Computed properties of IrRhZnGe (F-43m)

The starting structure is that of LiIrAl2 (Fm-3m), with Li replaced by Rh and Al replaced by equal parts of Zn and Ge in one ordered arrangement.

GPAW relaxed the cell in PBE, with GPAW's PBE PAW data sets, plane waves to 550 eV, Gaussian smearing of 0.1 eV. A copy was also relaxed with the machine-learned potential PET-OMat-S.

Computing times, on virtual CPUs of a shared server
Method | k-points | One run
PBE (GPAW) | 10×10×10 | 2.7 min on 2 CPUs
PET-OMat-S | n/a | under 1 s on 1 CPU
One run is the wall time to compute the 4-atom cell from scratch, at fixed geometry with those k-points, plus any analysis of its bands, orbitals and charges, which differs between methods.

The density of states is a broadened average over interpolated bands, and can be 20% or more from the value at the Fermi level itself. The Fermi velocity is from interpolated bands, which at times puts it 10 to 20% too low.

Formation energy (eV/atom): PBE gives −0.325, PET-OMat-S gives −0.335
Volume per atom (Å³): PBE gives 14.07, PET-OMat-S gives 14.09
Bulk modulus (GPa): PBE gives 200, PET-OMat-S gives 192
Density of states at E_F (states/eV per atom): PBE gives 0.45
Shear modulus (GPa): PBE gives 44, PET-OMat-S gives 46
Debye temperature from elasticity (K): PBE gives 259, PET-OMat-S gives 264
Highest phonon at Γ (cm⁻¹): PBE gives 203, PET-OMat-S gives 201
Mean Fermi velocity (10⁵ m/s): PBE gives 3.7

It has no band gap in PBE, and the states at the Fermi level are mainly Rh d and Ir d.

At 0 K, PBE finds no imaginary vibration at the zone centre.

The crystal is cubic (F-43m). Its primitive cell in extended XYZ format, in Å:
4
Lattice="0 3.0419 3.0419 3.0419 0 3.0419 3.0419 3.0419 0" pbc="T T T"
Zn 1.521 1.521 1.521
Ge 4.563 4.563 4.563
Rh 3.042 3.042 3.042
Ir 0 0 0